Relaxed structures: CoNi2Si6

In CoNi2Si6, one Co atom in 4 was replaced by Mn, Cu or Au. All runs used one cell of 36 atoms, in which the atoms and the lattice relaxed.

Mn substituting for Co in CoNi2Si6 (P-3m1), 1 in 4, relaxed in PBE (VASP):
{"group": "P-3m1", "cell": {"a": 7.643, "c": 9.366}, "sites": [["Co", "3f", 0, 0.5, 0.5], ["Mn", "1b", 0, 0, 0.5], ["Ni", "2d", "1/3", "2/3", 0.1688], ["Ni", "6i", 0.1679, 0.3359, 0.8369], ["Si", "2c", 0, 0, 0.2542], ["Si", "2d", "1/3", "2/3", 0.4231], ["Si", "2d", "1/3", "2/3", 0.9186], ["Si", "6i", 0.0012, 0.5006, 0.7439], ["Si", "6i", 0.1662, 0.3325, 0.5796], ["Si", "6i", 0.1668, 0.3336, 0.0865]]}

Cu substituting for Co in CoNi2Si6 (P-3m1), 1 in 4, relaxed in PBE (VASP):
{"group": "P-3m1", "cell": {"a": 7.646, "c": 9.457}, "sites": [["Co", "3f", 0, 0.5, 0.5], ["Cu", "1b", 0, 0, 0.5], ["Ni", "2d", "1/3", "2/3", 0.1639], ["Ni", "6i", 0.1663, 0.3327, 0.8329], ["Si", "2c", 0, 0, 0.2495], ["Si", "2d", "1/3", "2/3", 0.4169], ["Si", "2d", "1/3", "2/3", 0.9151], ["Si", "6i", 0.0019, 0.501, 0.2548], ["Si", "6i", 0.167, 0.3339, 0.082], ["Si", "6i", 0.1715, 0.343, 0.5826]]}

Au substituting for Co in CoNi2Si6 (P-3m1), 1 in 4, relaxed in PBE (VASP):
{"group": "P-3m1", "cell": {"a": 7.703, "c": 9.514}, "sites": [["Au", "1b", 0, 0, 0.5], ["Co", "3f", 0, 0.5, 0.5], ["Ni", "2d", "1/3", "2/3", 0.1688], ["Ni", "6i", 0.1681, 0.3361, 0.8359], ["Si", "2c", 0, 0, 0.2352], ["Si", "2d", "1/3", "2/3", 0.4172], ["Si", "2d", "1/3", "2/3", 0.9201], ["Si", "6i", 0.0023, 0.5012, 0.2544], ["Si", "6i", 0.1683, 0.3367, 0.0834], ["Si", "6i", 0.1783, 0.3566, 0.5869]]}
